Computed properties of Co4GeSi3 (P21)

The starting structure is that of CoSi (P2_13), with 1/4 of the Si replaced by Ge in one ordered arrangement.

Method
The geometry is from PBE (420 eV cutoff) under symmetry constraints. Values from the machine-learned potential SevenNet-l3i5 and r2SCAN follow a separate relaxation.

Computing times, on virtual CPUs of a shared Intel Xeon (Granite Rapids) server
Method | k-points | One run
PBE | 5×7×5 | 6.2 min on 1 CPU
r2SCAN | 5×7×5 | 1.8 min on 2 CPUs
SevenNet-l3i5 | n/a | 1 s on 1 CPU
One run is the wall time to compute the 16-atom cell from scratch, at fixed geometry with those k-points, plus any analysis of its bands, orbitals and charges, which differs between methods.

The density of states is a broadened average over interpolated bands, and can be 20% or more from the value at the Fermi level itself. The properties listed below are for a state with no moment on Co.

Structure
The crystal is monoclinic (P21). Its primitive cell in POSCAR format:
Co4GeSi3
1.0
6.3201 0 -0.0004
0 4.4824 0
-0.0004 0 6.3565
Si Co Ge
6 8 2
Direct
0.7812 0.339 0.1252
0.7149 0.8446 0.3715
0.6208 0.6571 0.7819
0.2851 0.3446 0.6285
0.2188 0.839 0.8748
0.3792 0.1571 0.2181
0.6211 0.3631 0.4767
0.9833 0.6438 0.6284
0.0167 0.1438 0.3716
0.8715 0.8521 0.018
0.1285 0.3521 0.982
0.4858 0.643 0.1218
0.5142 0.143 0.8782
0.3789 0.8631 0.5233
0.1266 0.6573 0.2833
0.8734 0.1573 0.7167

Stability
At 0 K, SevenNet-l3i5 finds no imaginary vibration in a supercell of 32 atoms.

Properties
Property | Method and value
Formation energy (eV/atom) | PBE gives −0.482, SevenNet-l3i5 gives −0.525, r2SCAN gives −0.359
Volume per atom (Å³) | PBE gives 11.25, SevenNet-l3i5 gives 11.29, r2SCAN gives 10.88
Bulk modulus (GPa) | SevenNet-l3i5 gives 195
Density of states within 0.4 eV of E_F (states/eV per atom) | PBE gives 0.40, r2SCAN gives 0.34

It has no band gap in PBE, and the states at the Fermi level are mainly Co d.